Relaxed structures: TaVO5

A uniaxial stress strained TaVO5 along [100]. Positive strain is tensile. Indices refer to the conventional cell of the ordered crystal (P21/m). The atoms and the rest of the lattice relaxed, so that the only stress is the imposed one.

TaVO5 (P21/m), -1% uniaxial strain along [100], relaxed in PBEsol (VASP):
{"group": "P2_1/m", "cell": {"a": 3.858, "b": 3.721, "c": 12.415, "beta": 90.23}, "sites": [["O", "2e", 0.0002, 0.75, 0.0654], ["O", "2e", 0.0047, 0.25, 0.2672], ["O", "2e", 0.0082, 0.75, 0.4348], ["O", "2e", 0.4938, 0.75, 0.5918], ["O", "2e", 0.499, 0.75, 0.8879], ["Ta", "2e", 0.0012, 0.25, 0.1139], ["V", "2e", 0.0906, 0.25, 0.4078]]}

TaVO5 (P21/m), -0.5% uniaxial strain along [100], relaxed in PBEsol (VASP):
{"group": "P2_1/m", "cell": {"a": 3.878, "b": 3.72, "c": 12.408, "beta": 90.2}, "sites": [["O", "2e", 0.0001, 0.75, 0.0654], ["O", "2e", 0.005, 0.25, 0.2673], ["O", "2e", 0.0086, 0.75, 0.4349], ["O", "2e", 0.4948, 0.75, 0.5919], ["O", "2e", 0.4981, 0.75, 0.8875], ["Ta", "2e", 0.004, 0.25, 0.114], ["V", "2e", 0.0919, 0.25, 0.4079]]}

TaVO5 (P21/m), +0.5% uniaxial strain along [100], relaxed in PBEsol (VASP):
{"group": "P2_1/m", "cell": {"a": 3.917, "b": 3.716, "c": 12.378, "beta": 90.01}, "sites": [["O", "2e", 0.0001, 0.25, 0.9344], ["O", "2e", 0.0076, 0.75, 0.7329], ["O", "2e", 0.0101, 0.25, 0.5651], ["O", "2e", 0.4897, 0.25, 0.1124], ["O", "2e", 0.496, 0.25, 0.4078], ["Ta", "2e", 0.0328, 0.75, 0.8863], ["V", "2e", 0.0953, 0.75, 0.5921]]}

TaVO5 (P21/m), +1% uniaxial strain along [100], relaxed in PBEsol (VASP):
{"group": "P2_1/m", "cell": {"a": 3.936, "b": 3.715, "c": 12.363, "beta": 90.07}, "sites": [["O", "2e", 0.0001, 0.25, 0.9343], ["O", "2e", 0.0081, 0.75, 0.7329], ["O", "2e", 0.0107, 0.25, 0.5651], ["O", "2e", 0.4883, 0.25, 0.1123], ["O", "2e", 0.497, 0.25, 0.4077], ["Ta", "2e", 0.0394, 0.75, 0.8864], ["V", "2e", 0.0966, 0.75, 0.5921]]}

TaVO5 (P21/m), +1% uniaxial strain along [100], other dimensions held, relaxed in PBEsol (VASP):
{"group": "P2_1/m", "cell": {"a": 3.936, "b": 3.718, "c": 12.394, "beta": 90.06}, "sites": [["O", "2e", 0.0001, 0.75, 0.0656], ["O", "2e", 0.008, 0.25, 0.267], ["O", "2e", 0.0102, 0.75, 0.4351], ["O", "2e", 0.4891, 0.75, 0.8877], ["O", "2e", 0.4979, 0.75, 0.5923], ["Ta", "2e", 0.0381, 0.25, 0.1136], ["V", "2e", 0.0956, 0.25, 0.4078]]}
